Relaxed structures: Y2Sc2In3N7

In Y2Sc2In3N7, a fraction x of the In atoms was replaced by Ga. Every composition used one cell of 14 atoms with 3 of these sites, and the atoms and the lattice relaxed.

Y2Sc2In3N7 (Imm2), relaxed in PBEsol:
{"group": "Imm2", "cell": {"a": 3.304, "b": 4.718, "c": 22.812}, "sites": [["In", "2a", 0, 0, 0.1443], ["In", "2a", 0, 0, 0.4268], ["In", "2a", 0, 0, 0.5737], ["N", "2b", 0, 0.5, 0.0009], ["N", "2b", 0, 0.5, 0.146], ["N", "2b", 0, 0.5, 0.2846], ["N", "2b", 0, 0.5, 0.4235], ["N", "2b", 0, 0.5, 0.5739], ["N", "2b", 0, 0.5, 0.7139], ["N", "2b", 0, 0.5, 0.8575], ["Sc", "2a", 0, 0, 0.7128], ["Sc", "2a", 0, 0, 0.8565], ["Y", "2a", 0, 0, 0.0002], ["Y", "2a", 0, 0, 0.2853]]}

Y2Sc2In2GaN7 (Imm2), unstable to distortion according to a learned potential, relaxed in r2SCAN:
{"group": "Imm2", "cell": {"a": 3.276, "b": 4.705, "c": 22.683}, "sites": [["Ga", "2a", 0, 0, 0.5736], ["In", "2a", 0, 0, 0.1421], ["In", "2a", 0, 0, 0.429], ["N", "2b", 0, 0.5, 0.0081], ["N", "2b", 0, 0.5, 0.1392], ["N", "2b", 0, 0.5, 0.2825], ["N", "2b", 0, 0.5, 0.424], ["N", "2b", 0, 0.5, 0.5743], ["N", "2b", 0, 0.5, 0.7125], ["N", "2b", 0, 0.5, 0.8593], ["Sc", "2a", 0, 0, 0.7102], ["Sc", "2a", 0, 0, 0.8573], ["Y", "2a", 0, 0, 0.0033], ["Y", "2a", 0, 0, 0.2846]]}

Y2Sc2Ga3N7 (Imm2), unstable to distortion according to a learned potential, relaxed in r2SCAN:
{"group": "Imm2", "cell": {"a": 3.164, "b": 4.654, "c": 22.023}, "sites": [["Ga", "2a", 0, 0, 0.1423], ["Ga", "2a", 0, 0, 0.4282], ["Ga", "2a", 0, 0, 0.5741], ["N", "2b", 0, 0.5, 0.0015], ["N", "2b", 0, 0.5, 0.1369], ["N", "2b", 0, 0.5, 0.282], ["N", "2b", 0, 0.5, 0.4254], ["N", "2b", 0, 0.5, 0.581], ["N", "2b", 0, 0.5, 0.7079], ["N", "2b", 0, 0.5, 0.8649], ["Sc", "2a", 0, 0, 0.7077], ["Sc", "2a", 0, 0, 0.8595], ["Y", "2a", 0, 0, 0.0041], ["Y", "2a", 0, 0, 0.2847]]}
